Computed properties of PdCuSiGe3 (R3m)

PdCuSiGe3 was modelled from CoCuSi4 (R-3m; itself made from NiSi2 by substitution) by replacing Co by Pd, then replacing 75% of the Si by Ge in an ordered pattern.

Method
The DFT code relaxed the cell in PBE, with the DFT code's soft PAW datasets, plane waves to 420 eV, Gaussian smearing of 0.1 eV. A copy was also relaxed with the machine-learned potential PET-OMat-S and r2SCAN+rVV10.

Computing times, on virtual CPUs of a shared Intel Xeon (Granite Rapids) server
Method | k-points | One run
PBE | 10×10×10 | 1.8 min on 1 CPU
r2SCAN+rVV10 | 10×10×10 | 2.4 min on 1 CPU
PET-OMat-S | n/a | under 1 s on 1 CPU
One run is the wall time to compute the 6-atom cell from scratch, at fixed geometry with those k-points, plus any analysis of its bands, orbitals and charges, which differs between methods.

The density of states is a broadened average over interpolated bands, and can be 20% or more from the value at the Fermi level itself.

Structure
The crystal is trigonal (R3m). Its primitive cell in POSCAR format:
PdCuSiGe3
1.0
2.1316 1.2307 6.6783
-2.1316 1.2307 6.6783
0 -2.4614 6.6783
Ge Si Pd Cu
3 1 1 1
Direct
0.3757 0.3757 0.3757
0.8692 0.8692 0.8692
0.6248 0.6248 0.6248
0.1291 0.1291 0.1291
0.0032 0.0032 0.0032
0.498 0.498 0.498

Properties
Method | Formation energy (eV/atom) | Volume per atom (Å³) | Density of states within 0.4 eV of E_F (states/eV per atom)
PBE | −0.022 | 17.52 | 0.37
PET-OMat-S | −0.017 | 17.40 | n/a
r2SCAN+rVV10 | 0.041 | 16.78 | 0.31

It has no band gap in PBE.

Stability
At 0 K, PET-OMat-S finds almost no stiffness against one strain.